Crystal record: Na2SrSiO4 (I-42m)

This crystal was built from Li2SrSiO4 (I-42m) by replacing Li by Na.

We optimised the atoms and lattice with plane-wave HSE06 in VASP, keeping the symmetry. We then ran MGGAC (VASP) on the result. For comparison we relaxed it with r2SCAN (VASP) and the machine-learned potential SevenNet-l3i5.

Computing times, on virtual CPUs of a shared Intel Xeon server
Method | k-points | One run
HSE06 (VASP) | 5×5×5 | not given
r2SCAN (VASP) | 7×7×7 | not given
MGGAC (VASP) | 7×7×7 | not given
SCAN (GPAW) | 7×7×7 | 6.7 min on 2 CPUs
HSE06+BSE (VASP) | 6×6×6 | not given
SevenNet-l3i5 | n/a | under 1 s on 1 CPU
One run is the wall time to compute the 8-atom cell from scratch, at fixed geometry with those k-points, plus any analysis of its bands, orbitals and charges, which differs between methods. Semilocal runs correct the energies, forces and stresses of HSE06 (VASP) for a coarse k-mesh, and a single run's time leaves them out. The time of a method with +BSE in its name includes its semilocal bands and screening, but not the run whose gap it borrows.

MGGAC is a meta-GGA whose exchange comes from a model hole and depends on the kinetic energy density alone.

The crystal is tetragonal (I-42m). Its primitive cell in extended XYZ format, in Å:
8
Lattice="-2.8399 2.8399 3.2703 2.8399 -2.8399 3.2703 2.8399 2.8399 -3.2703" pbc="T T T"
Na 0 2.84 1.635
Na 2.84 0 1.635
O 0.957 0.957 2.336
O 0.957 -0.957 4.204
O 1.883 1.883 -0.934
O -0.957 0.957 4.204
Si 0 0 3.27
Sr 0 0 0

Property | Method and value
Band gap (eV) | HSE06 gives 5.58, r2SCAN gives 4.62, MGGAC gives 4.97
Formation energy (eV/atom) | HSE06 gives −2.549, r2SCAN gives −2.709, SevenNet-l3i5 gives −2.444
Volume per atom (Å³) | HSE06 gives 13.19, r2SCAN gives 13.06, SevenNet-l3i5 gives 13.53
Bulk modulus (GPa) | SevenNet-l3i5 gives 68
Harmonic-mean electron mass (m_e) | r2SCAN gives 0.437, MGGAC gives 0.462
Harmonic-mean hole mass (m_e) | r2SCAN gives 3.86, MGGAC gives 4.02
Shear modulus (GPa) | SevenNet-l3i5 gives 25
Debye temperature from elasticity (K) | SevenNet-l3i5 gives 373

In HSE06 the gap is indirect; the conduction edge is mainly O s and Na s. Excitons were added by the Bethe-Salpeter equation (HSE06+BSE, in VASP), on PBEsol bands moved rigidly to the gap of HSE06. In tests, such excitons' binding energies lay up to 35% above those of published calculations. The ions are held still. In a polar crystal their screening weakens the real binding, at times severalfold if it is well under 1 eV. The equation's k-mesh and limited bands can put its refractive index 5% off, or 10% near the absorption edge. HSE06's gap is often 1 to 3 eV too narrow in a wide-gap crystal, and about 1 eV in a thin film, which puts the excitons too low by as much, and an index up to 15% too high. In HSE06+BSE, the lowest direct exciton's binding energy is 0.76 eV, the lowest bright exciton's energy is 5.36 eV and the mean refractive index at 589 nm is 1.77. The binding energy counts from the smallest direct gap, and that exciton is bright.

At 0 K, PBEsol in the program Quantum ESPRESSO finds no imaginary vibration at the zone centre, though SevenNet-l3i5 finds it unstable, with imaginary vibration in a supercell of 64 atoms (down to 34i cm⁻¹).